Relaxed structures: HfTiO4

The amount of Nb in HfTiO4 was varied, by putting it in place of one Ti atom (6-fold site) in cells of 36 and 24 atoms. In each cell the atoms and the lattice relaxed.

HfTiO4 (Cm), relaxed in PBEsol (VASP):
{"group": "Cm", "cell": {"a": 12.721, "b": 3.857, "c": 6.725, "beta": 107.14}, "sites": [["Hf", "2a", 0.0994, 0, 0.7035], ["Hf", "2a", 0.3056, 0.5, 0.7088], ["O", "2a", 0.0564, 0, 0.3663], ["O", "2a", 0.1351, 0, 0.0174], ["O", "2a", 0.1425, 0.5, 0.7183], ["O", "2a", 0.2363, 0.5, 0.3491], ["O", "2a", 0.2596, 0, 0.6432], ["O", "2a", 0.3573, 0, 0.296], ["O", "2a", 0.3721, 0.5, 0.0097], ["O", "2a", 0.439, 0.5, 0.6163], ["Ti", "2a", 0.1975, 0, 0.2844], ["Ti", "2a", 0.3991, 0.5, 0.287]]}

Nb substituting for Ti (6-fold site) in HfTiO4 (Cm), 16.7% Nb, spin-polarized, relaxed in PBEsol (VASP):
36
Lattice="-1.9826 -3.8922 6.4422 4.3811 1.9461 6.4538 -6.3591 5.8334 -0.0132" pbc="T T T"
O -2.384 1.877 1.932
O -4.024 3.874 2.238
O -0.015 -0.01 2.364
O -1.996 -0.014 4.014
O -2.01 3.869 3.967
O -4.329 5.827 4.125
O -4.328 1.942 4.164
Hf -6.485 1.946 4.528
Hf -0.139 3.89 4.526
Hf -3.905 -0.003 4.568
Hf -0.119 0 4.575
O 0.377 1.945 4.597
O -5.978 3.892 4.593
Hf -3.888 3.884 4.57
O 2.746 1.928 6.443
O -3.689 -0.027 6.504
O -6.611 1.944 6.54
O -3.643 3.927 6.498
O -0.276 3.884 6.546
O -0.289 0.005 6.563
Ti -3.912 0.024 8.286
Ti -0.117 -0.009 8.305
Ti -6.295 1.928 8.26
Nb 2.529 1.923 8.285
Ti -3.827 3.878 8.288
Ti -0.05 3.905 8.275
O 2.001 0.029 8.384
O -4.299 1.981 8.396
O 0.353 -1.926 8.706
O 0.347 1.935 8.713
O -1.984 0.002 8.8
O -1.974 3.891 8.8
O -3.968 3.934 10.413
O 0.034 0.005 10.597
Hf 0.488 -1.943 10.925
O -1.616 1.943 11.043

Nb substituting for Ti (6-fold site) in HfTiO4 (Cm), 25% Nb, spin-polarized, relaxed in PBEsol (VASP):
24
Lattice="-6.3748 1.9715 -0.0135 -0.0247 7.8046 -0.0059 1.9961 -3.9038 -6.4504" pbc="T T T"
O -2.671 1.956 -6.37
O 0.264 3.922 -6.403
O -2.673 -1.924 -6.34
Nb 0.132 -0.038 -4.612
Ti -2.39 1.987 -4.641
Ti 0.047 3.881 -4.615
Ti -2.529 5.87 -4.598
O -0.38 -1.912 -4.508
O -0.377 1.903 -4.5
O -2.028 0 -4.186
O -2.062 3.932 -4.199
O -4.4 1.952 -4.095
O -4.398 5.853 -4.11
O -0.032 3.906 -2.487
O -0.008 0 -2.429
O -2.364 1.966 -2.299
O -2.375 5.879 -2.298
Hf -1.93 3.926 -1.961
Hf -1.921 0.022 -1.884
Hf -4.507 1.966 -1.87
O -4.022 3.918 -1.874
Hf -4.536 5.868 -1.936
O -4.038 7.82 -1.866
O -1.649 3.913 -0.008
